Relaxed structures: LiGaSe2

In LiGaSe2, every Ga atom was replaced by Al or In. Each began in the structure of LiGaSe2, and the atoms and the lattice relaxed within its symmetry.

LiGaSe2 (P-4m2), relaxed in r2SCAN+D3(BJ) (GPAW):
{"group": "P-4m2", "cell": {"a": 3.89, "c": 5.998}, "sites": [["Ga", "1c", 0.5, 0.5, 0.5], ["Li", "1a", 0, 0, 0], ["Se", "2g", 0, 0.5, 0.2596]]}

LiGaSe2 (P-4m2), relaxed in r2SCAN50 (VASP):
{"group": "P-4m2", "cell": {"a": 3.855, "c": 6.02}, "sites": [["Ga", "1c", 0.5, 0.5, 0.5], ["Li", "1a", 0, 0, 0], ["Se", "2g", 0, 0.5, 0.2635]]}

LiGaSe2 (P-4m2), relaxed in vdW-DF-C09 (SIESTA):
{"group": "P-4m2", "cell": {"a": 3.935, "c": 5.999}, "sites": [["Ga", "1c", 0.5, 0.5, 0.5], ["Li", "1a", 0, 0, 0], ["Se", "2g", 0, 0.5, 0.2562]]}

LiAlSe2 (P-4m2), relaxed in r2SCAN+D3(BJ) (GPAW):
{"group": "P-4m2", "cell": {"a": 3.875, "c": 6.002}, "sites": [["Al", "1c", 0.5, 0.5, 0.5], ["Li", "1a", 0, 0, 0], ["Se", "2g", 0, 0.5, 0.2636]]}

LiAlSe2 (P-4m2), relaxed in r2SCAN50 (VASP):
{"group": "P-4m2", "cell": {"a": 3.845, "c": 6.016}, "sites": [["Al", "1c", 0.5, 0.5, 0.5], ["Li", "1a", 0, 0, 0], ["Se", "2g", 0, 0.5, 0.2665]]}

LiAlSe2 (P-4m2), relaxed in vdW-DF-C09 (SIESTA):
{"group": "P-4m2", "cell": {"a": 3.901, "c": 6.027}, "sites": [["Al", "1c", 0.5, 0.5, 0.5], ["Li", "1a", 0, 0, 0], ["Se", "2g", 0, 0.5, 0.2609]]}

LiInSe2 (P-4m2), relaxed in r2SCAN+D3(BJ) (GPAW):
{"group": "P-4m2", "cell": {"a": 4.131, "c": 6.012}, "sites": [["In", "1c", 0.5, 0.5, 0.5], ["Li", "1a", 0, 0, 0], ["Se", "2g", 0, 0.5, 0.2392]]}

LiInSe2 (P-4m2), relaxed in r2SCAN50 (VASP):
{"group": "P-4m2", "cell": {"a": 4.093, "c": 6.042}, "sites": [["In", "1c", 0.5, 0.5, 0.5], ["Li", "1a", 0, 0, 0], ["Se", "2g", 0, 0.5, 0.2441]]}

LiInSe2 (P-4m2), relaxed in HSE06 (VASP):
{"group": "P-4m2", "cell": {"a": 4.15, "c": 6.062}, "sites": [["In", "1c", 0.5, 0.5, 0.5], ["Li", "1a", 0, 0, 0], ["Se", "2g", 0, 0.5, 0.2416]]}

LiInSe2 (P-4m2), relaxed in vdW-DF-C09 (SIESTA):
{"group": "P-4m2", "cell": {"a": 4.17, "c": 5.993}, "sites": [["In", "1c", 0.5, 0.5, 0.5], ["Li", "1a", 0, 0, 0], ["Se", "2g", 0, 0.5, 0.2348]]}

LiInSe2 (P-4m2), held on the lattice of LiGaSe2, relaxed in r2SCAN (VASP):
{"group": "P-4m2", "cell": {"a": 3.908, "c": 6.024}, "sites": [["In", "1c", 0.5, 0.5, 0.5], ["Li", "1a", 0, 0, 0], ["Se", "2g", 0, 0.5, 0.2309]]}

LiInSe2 (P-4m2), held on the lattice of LiGaSe2, relaxed in PBEsol (Quantum ESPRESSO):
{"group": "P-4m2", "cell": {"a": 3.89, "c": 5.995}, "sites": [["In", "1c", 0.5, 0.5, 0.5], ["Li", "1a", 0, 0, 0], ["Se", "2g", 0, 0.5, 0.2293]]}

LiInSe2 (P-4m2), held on the lattice of LiGaSe2, relaxed in r2SCAN+D3(BJ) (GPAW):
{"group": "P-4m2", "cell": {"a": 3.89, "c": 5.998}, "sites": [["In", "1c", 0.5, 0.5, 0.5], ["Li", "1a", 0, 0, 0], ["Se", "2g", 0, 0.5, 0.2307]]}

LiInSe2 (P-4m2), held on the lattice of LiGaSe2, relaxed in r2SCAN50 (VASP):
{"group": "P-4m2", "cell": {"a": 3.855, "c": 6.02}, "sites": [["In", "1c", 0.5, 0.5, 0.5], ["Li", "1a", 0, 0, 0], ["Se", "2g", 0, 0.5, 0.2345]]}

LiInSe2 (P-4m2), held on the lattice of LiGaSe2, relaxed in HSE06 (VASP):
{"group": "P-4m2", "cell": {"a": 3.911, "c": 6.048}, "sites": [["In", "1c", 0.5, 0.5, 0.5], ["Li", "1a", 0, 0, 0], ["Se", "2g", 0, 0.5, 0.2329]]}

LiInSe2 (P-4m2), held on the lattice of LiGaSe2, relaxed in vdW-DF-C09 (SIESTA):
{"group": "P-4m2", "cell": {"a": 3.935, "c": 6.0}, "sites": [["In", "1c", 0.5, 0.5, 0.5], ["Li", "1a", 0, 0, 0], ["Se", "2g", 0, 0.5, 0.2276]]}
